Relaxed structures: CdSnO3

In CdSnO3, one Cd atom in 8 was replaced by Sr, Y or Lu. All runs used one cell of 40 atoms, in which the atoms and the lattice relaxed.

Sr substituting for Cd in CdSnO3 (R-3), 1 in 8, relaxed in r2SCAN:
{"group": "R3", "cell": {"a": 10.986, "c": 15.17}, "sites": [["Cd", "3a", 0, 0, 0.1368], ["Cd", "9b", 0.001, 0.5014, 0.8669], ["Cd", "9b", 0.0041, 0.5013, 0.1342], ["O", "9b", 0.0085, 0.3165, 0.0788], ["O", "9b", 0.0096, 0.8194, 0.0748], ["O", "9b", 0.011, 0.8544, 0.7382], ["O", "9b", 0.0254, 0.1758, 0.5887], ["O", "9b", 0.0276, 0.6742, 0.5895], ["O", "9b", 0.1393, 0.4624, 0.5911], ["O", "9b", 0.1547, 0.0135, 0.2591], ["O", "9b", 0.1768, 0.1494, 0.4109], ["Sn", "3a", 0, 0, 0.3466], ["Sn", "3a", 0, 0, 0.6506], ["Sn", "9b", 0.0012, 0.5005, 0.345], ["Sn", "9b", 0.1659, 0.3351, 0.9897], ["Sr", "3a", 0, 0, 0.8653]]}

Sr substituting for Cd in CdSnO3 (R-3), 1 in 8, relaxed in PBEsol:
{"group": "R3", "cell": {"a": 10.996, "c": 15.106}, "sites": [["Cd", "3a", 0, 0, 0.1361], ["Cd", "9b", 0.0012, 0.5017, 0.8675], ["Cd", "9b", 0.0038, 0.5012, 0.1335], ["O", "9b", 0.009, 0.317, 0.0796], ["O", "9b", 0.01, 0.8198, 0.0757], ["O", "9b", 0.0107, 0.8546, 0.7388], ["O", "9b", 0.0251, 0.1765, 0.5879], ["O", "9b", 0.0276, 0.6747, 0.5888], ["O", "9b", 0.1404, 0.4631, 0.5906], ["O", "9b", 0.1543, 0.013, 0.2584], ["O", "9b", 0.1772, 0.1501, 0.4116], ["Sn", "3a", 0, 0, 0.3469], ["Sn", "3a", 0, 0, 0.6498], ["Sn", "9b", 0.0011, 0.5005, 0.3454], ["Sn", "9b", 0.1659, 0.335, 0.9894], ["Sr", "3a", 0, 0, 0.8651]]}

Sr substituting for Cd in CdSnO3 (R-3), 1 in 8, relaxed in r2SCAN+rVV10:
{"group": "R3", "cell": {"a": 10.965, "c": 15.064}, "sites": [["Cd", "3a", 0, 0, 0.1368], ["Cd", "9b", 0.001, 0.5014, 0.8672], ["Cd", "9b", 0.0038, 0.5011, 0.1339], ["O", "9b", 0.0087, 0.3162, 0.0792], ["O", "9b", 0.0097, 0.8196, 0.075], ["O", "9b", 0.011, 0.8545, 0.7386], ["O", "9b", 0.0255, 0.1759, 0.5883], ["O", "9b", 0.0278, 0.6743, 0.589], ["O", "9b", 0.1388, 0.4618, 0.5904], ["O", "9b", 0.1544, 0.0133, 0.2589], ["O", "9b", 0.1771, 0.1495, 0.4114], ["Sn", "3a", 0, 0, 0.3472], ["Sn", "3a", 0, 0, 0.6503], ["Sn", "9b", 0.0012, 0.5005, 0.3453], ["Sn", "9b", 0.166, 0.3351, 0.9893], ["Sr", "3a", 0, 0, 0.8661]]}

Sr substituting for Cd in CdSnO3 (R-3), 1 in 8, relaxed in HSE06:
{"group": "R3", "cell": {"a": 10.961, "c": 15.218}, "sites": [["Cd", "3a", 0, 0, 0.1359], ["Cd", "9b", 0.001, 0.5013, 0.8675], ["Cd", "9b", 0.0043, 0.5015, 0.1339], ["O", "9b", 0.0082, 0.3168, 0.078], ["O", "9b", 0.0094, 0.8192, 0.0744], ["O", "9b", 0.0113, 0.8543, 0.7378], ["O", "9b", 0.0251, 0.1756, 0.5894], ["O", "9b", 0.027, 0.674, 0.5903], ["O", "9b", 0.1401, 0.4634, 0.592], ["O", "9b", 0.1552, 0.0137, 0.2595], ["O", "9b", 0.1764, 0.1494, 0.4101], ["Sn", "3a", 0, 0, 0.3459], ["Sn", "3a", 0, 0, 0.651], ["Sn", "9b", 0.001, 0.5005, 0.3447], ["Sn", "9b", 0.1659, 0.3349, 0.9901], ["Sr", "3a", 0, 0, 0.8645]]}

Y substituting for Cd in CdSnO3 (R-3), 1 in 8, relaxed in r2SCAN:
{"group": "R3", "cell": {"a": 11.002, "c": 15.096}, "sites": [["Cd", "3a", 0, 0, 0.1344], ["Cd", "9b", 0.0024, 0.5024, 0.8664], ["Cd", "9b", 0.0072, 0.5034, 0.1324], ["O", "9b", 0.0082, 0.3166, 0.0757], ["O", "9b", 0.0102, 0.817, 0.0774], ["O", "9b", 0.0139, 0.8608, 0.744], ["O", "9b", 0.0268, 0.1793, 0.59], ["O", "9b", 0.0274, 0.6772, 0.5907], ["O", "9b", 0.1567, 0.4812, 0.5913], ["O", "9b", 0.1575, 0.0164, 0.2571], ["O", "9b", 0.1766, 0.1479, 0.4107], ["Sn", "3a", 0, 0, 0.3449], ["Sn", "3a", 0, 0, 0.6485], ["Sn", "9b", 0.0002, 0.5012, 0.3465], ["Sn", "9b", 0.1666, 0.3337, 0.9887], ["Y", "3a", 0, 0, 0.8594]]}

Y substituting for Cd in CdSnO3 (R-3), 1 in 8, relaxed in PBEsol:
{"group": "R3", "cell": {"a": 11.008, "c": 15.033}, "sites": [["Cd", "3a", 0, 0, 0.134], ["Cd", "9b", 0.0025, 0.5025, 0.867], ["Cd", "9b", 0.0063, 0.503, 0.1319], ["O", "9b", 0.0089, 0.3174, 0.0766], ["O", "9b", 0.0105, 0.8175, 0.0782], ["O", "9b", 0.0136, 0.8611, 0.7446], ["O", "9b", 0.0265, 0.1799, 0.5891], ["O", "9b", 0.0275, 0.6778, 0.5899], ["O", "9b", 0.157, 0.0158, 0.2564], ["O", "9b", 0.1575, 0.4818, 0.5908], ["O", "9b", 0.1771, 0.1489, 0.4115], ["Sn", "3a", 0, 0, 0.3454], ["Sn", "3a", 0, 0, 0.6477], ["Sn", "9b", 0, 0.5009, 0.3468], ["Sn", "9b", 0.1667, 0.3337, 0.9884], ["Y", "3a", 0, 0, 0.8593]]}

Y substituting for Cd in CdSnO3 (R-3), 1 in 8, relaxed in r2SCAN+rVV10:
{"group": "R3", "cell": {"a": 10.981, "c": 14.992}, "sites": [["Cd", "3a", 0, 0, 0.1343], ["Cd", "9b", 0.0024, 0.5024, 0.8668], ["Cd", "9b", 0.0069, 0.5032, 0.1322], ["O", "9b", 0.0084, 0.3165, 0.0762], ["O", "9b", 0.0103, 0.817, 0.0778], ["O", "9b", 0.0137, 0.8608, 0.7441], ["O", "9b", 0.0269, 0.1796, 0.5896], ["O", "9b", 0.0277, 0.6773, 0.5902], ["O", "9b", 0.1564, 0.4807, 0.5909], ["O", "9b", 0.1573, 0.0164, 0.2567], ["O", "9b", 0.1768, 0.1479, 0.4112], ["Sn", "3a", 0, 0, 0.3454], ["Sn", "3a", 0, 0, 0.6478], ["Sn", "9b", 0.0002, 0.5012, 0.3468], ["Sn", "9b", 0.1666, 0.3338, 0.9884], ["Y", "3a", 0, 0, 0.8597]]}

Y substituting for Cd in CdSnO3 (R-3), 1 in 8, relaxed in HSE06:
{"group": "R3", "cell": {"a": 10.977, "c": 15.146}, "sites": [["Cd", "3a", 0, 0, 0.1339], ["Cd", "9b", 0.0025, 0.5025, 0.8667], ["Cd", "9b", 0.0077, 0.5034, 0.132], ["O", "9b", 0.0079, 0.3166, 0.0748], ["O", "9b", 0.0098, 0.8169, 0.0767], ["O", "9b", 0.0142, 0.8608, 0.744], ["O", "9b", 0.0265, 0.1788, 0.5909], ["O", "9b", 0.0268, 0.6769, 0.5916], ["O", "9b", 0.1571, 0.4819, 0.5917], ["O", "9b", 0.1581, 0.0164, 0.2576], ["O", "9b", 0.1763, 0.1481, 0.4099], ["Sn", "3a", 0, 0, 0.3443], ["Sn", "3a", 0, 0, 0.6495], ["Sn", "9b", 0.0001, 0.5012, 0.346], ["Sn", "9b", 0.1664, 0.3335, 0.989], ["Y", "3a", 0, 0, 0.8592]]}

Lu substituting for Cd in CdSnO3 (R-3), 1 in 8, relaxed in r2SCAN:
{"group": "R3", "cell": {"a": 10.992, "c": 15.045}, "sites": [["Cd", "3a", 0, 0, 0.1336], ["Cd", "9b", 0.0021, 0.5018, 0.8662], ["Cd", "9b", 0.006, 0.5031, 0.1325], ["Lu", "3a", 0, 0, 0.8589], ["O", "9b", 0.0088, 0.317, 0.0751], ["O", "9b", 0.0103, 0.8165, 0.0779], ["O", "9b", 0.0154, 0.8626, 0.7458], ["O", "9b", 0.0268, 0.6781, 0.5909], ["O", "9b", 0.0269, 0.1795, 0.5904], ["O", "9b", 0.158, 0.017, 0.2563], ["O", "9b", 0.1604, 0.485, 0.591], ["O", "9b", 0.1766, 0.1485, 0.4103], ["Sn", "3a", 0, 0, 0.3447], ["Sn", "3a", 0, 0, 0.6494], ["Sn", "9b", 0.0003, 0.5003, 0.6546], ["Sn", "9b", 0.1656, 0.8322, 0.6802]]}

Lu substituting for Cd in CdSnO3 (R-3), 1 in 8, relaxed in PBEsol:
{"group": "R3", "cell": {"a": 10.999, "c": 14.989}, "sites": [["Cd", "3a", 0, 0, 0.1335], ["Cd", "9b", 0.0022, 0.5019, 0.8667], ["Cd", "9b", 0.0052, 0.5028, 0.1319], ["Lu", "3a", 0, 0, 0.8589], ["O", "9b", 0.0093, 0.3177, 0.0761], ["O", "9b", 0.0106, 0.8172, 0.0786], ["O", "9b", 0.015, 0.8627, 0.7462], ["O", "9b", 0.0267, 0.1801, 0.5895], ["O", "9b", 0.0269, 0.6786, 0.59], ["O", "9b", 0.1575, 0.0163, 0.2558], ["O", "9b", 0.1608, 0.4852, 0.5905], ["O", "9b", 0.1772, 0.1495, 0.4111], ["Sn", "3a", 0, 0, 0.3453], ["Sn", "3a", 0, 0, 0.6485], ["Sn", "9b", 0.0002, 0.5003, 0.6544], ["Sn", "9b", 0.1659, 0.8323, 0.6804]]}

Lu substituting for Cd in CdSnO3 (R-3), 1 in 8, relaxed in r2SCAN+rVV10:
{"group": "R3", "cell": {"a": 10.971, "c": 14.942}, "sites": [["Cd", "3a", 0, 0, 0.1334], ["Cd", "9b", 0.0021, 0.5018, 0.8665], ["Cd", "9b", 0.0057, 0.503, 0.1322], ["Lu", "3a", 0, 0, 0.8591], ["O", "9b", 0.009, 0.317, 0.0757], ["O", "9b", 0.0104, 0.8165, 0.0783], ["O", "9b", 0.0152, 0.8627, 0.7459], ["O", "9b", 0.027, 0.1798, 0.5899], ["O", "9b", 0.0271, 0.6782, 0.5904], ["O", "9b", 0.1578, 0.0171, 0.256], ["O", "9b", 0.1602, 0.4847, 0.5907], ["O", "9b", 0.1768, 0.1485, 0.4108], ["Sn", "3a", 0, 0, 0.3451], ["Sn", "3a", 0, 0, 0.6486], ["Sn", "9b", 0.0002, 0.5003, 0.6543], ["Sn", "9b", 0.1656, 0.8322, 0.6805]]}

Lu substituting for Cd in CdSnO3 (R-3), 1 in 8, relaxed in HSE06:
{"group": "R3", "cell": {"a": 10.969, "c": 15.105}, "sites": [["Cd", "3a", 0, 0, 0.1333], ["Cd", "9b", 0.0023, 0.5021, 0.8665], ["Cd", "9b", 0.0067, 0.5032, 0.1321], ["Lu", "3a", 0, 0, 0.8588], ["O", "9b", 0.0083, 0.3169, 0.0744], ["O", "9b", 0.0098, 0.8165, 0.0771], ["O", "9b", 0.0153, 0.8622, 0.7454], ["O", "9b", 0.0264, 0.6776, 0.5917], ["O", "9b", 0.0266, 0.1789, 0.5912], ["O", "9b", 0.1584, 0.017, 0.257], ["O", "9b", 0.1598, 0.4847, 0.5915], ["O", "9b", 0.1763, 0.1485, 0.4096], ["Sn", "3a", 0, 0, 0.3441], ["Sn", "3a", 0, 0, 0.6501], ["Sn", "9b", 0.0004, 0.5002, 0.6551], ["Sn", "9b", 0.1656, 0.8322, 0.6797]]}
